Crystal record: Sr4Y2Ni2O9 (Fmmm)

The starting structure is that of Ba4Sc2Cu2O9 (Fmmm), with Cu replaced by Ni, Ba replaced by Sr, and Sc replaced by Y.

Method
VASP relaxed the atoms and the lattice in PBE+U, with PBE PAW potentials (O, Ni_pv, Sr_sv, Y_sv), a 520 eV cutoff, Gaussian smearing of 0.05 eV, U = 6.2 eV on Ni d and 4×4×4 k-points along the computed cell's own vectors. r2SCAN was run once at that geometry, with no U, from the same starting spins. The spins are collinear and spin–orbit coupling is left out, so no moment has an orbital part. An atom's moment is the part within a sphere round it, so the atoms' moments needn't add up to the cell's. In a test, such moments on V to Ni lay typically 0.2 to 0.4 μB from measured ordered moments. In a test, a search of spin orders like the one below ended with antiparallel spins for three in four known antiferromagnets, and with parallel ones for seven in eight ferromagnets.

Computing times, on virtual CPUs of a shared Intel Xeon server
Method | k-points | Work | Runs | Total CPU time
PBE+U (VASP) | 4×4×4 | 1 cell of 17 atoms, relaxed | 7 | 2.7 h
r2SCAN (VASP) | 4×4×4 | 1 cell of 17 atoms, fixed geometry | 1 | 58 min
A total includes any relaxation, mostly from another method's geometry, and further runs for band edges, spin states, other properties or references, whose cells and meshes can differ.

A machine-learned potential finds that the relaxed structure, once disturbed, distorts and gains about 52 meV per atom or more. The PBE+U formation energy is against the pure elements, each relaxed by the same method but with no U on Ni. It includes the fitted corrections of Wang et al. (2021) that the Materials Project uses: −0.687 eV for each O and −2.541 eV for each Ni. In a test on known compounds, such values lay typically 0.05 eV per atom from measured enthalpies, and over 0.18 in one case of ten. It doesn't show whether the crystal is stable against other compounds.

Structure
The crystal is orthorhombic (Fmmm). Its 17-atom cell in POSCAR format:
Sr4Y2Ni2O9
1.0
0 4.347 7.6912
4.2779 0 7.6912
4.2779 4.347 0
O Ni Sr Y
9 2 4 2
Direct
0.9235 0.2844 0.7156
0.2844 0.9235 0.0765
0.7156 0.0765 0.9235
0.0765 0.7156 0.2844
0.7201 0.7201 0.2799
0.2799 0.2799 0.7201
0.25 0.25 0.25
0.75 0.75 0.75
0.5 0.5 0.5
0.7163 0.2837 0.7163
0.2837 0.7163 0.2837
0.8984 0.3707 0.1016
0.3707 0.8984 0.6293
0.6293 0.1016 0.3707
0.1016 0.6293 0.8984
0.5 0 0
0 0.5 0.5

Spin moments in μB, in the same order of atoms:
PBE+U: 0.10 −0.10 0.10 −0.10 0.00 0.00 0.00 0.00 0.00 1.62 −1.62 0.00 0.00 0.00 0.00 0.00 0.00
r2SCAN: 0.17 −0.17 0.17 −0.17 0.00 0.00 0.00 0.00 0.00 1.42 −1.42 0.00 0.00 0.00 0.00 0.00 0.00

Results
Property | Method and value
Net spin moment of the 17-atom cell | PBE+U gives 0.00 μB, r2SCAN gives 0.00 μB
Formation energy | PBE+U gives −2.723 eV/atom
Volume | PBE+U gives 16.83 Å³ per atom

In PBE+U the state given has antiparallel spins that cancel, and a gap at the computed k-points. Its spins started with sizes of 3 μB on Ni. The crystal was first relaxed from a start with parallel spins, and one other pattern of signs was then tried at that geometry. That lay 50 meV per atom of Ni below the first state, so it was relaxed in its turn and is the one given. The first had parallel spins, with a net moment of 4.00 μB for this cell. An order that wasn't tried may lie lower. The relaxation kept the symmetry of the atoms and their starting spins. Any distortions of under 0.02 Å were then averaged out.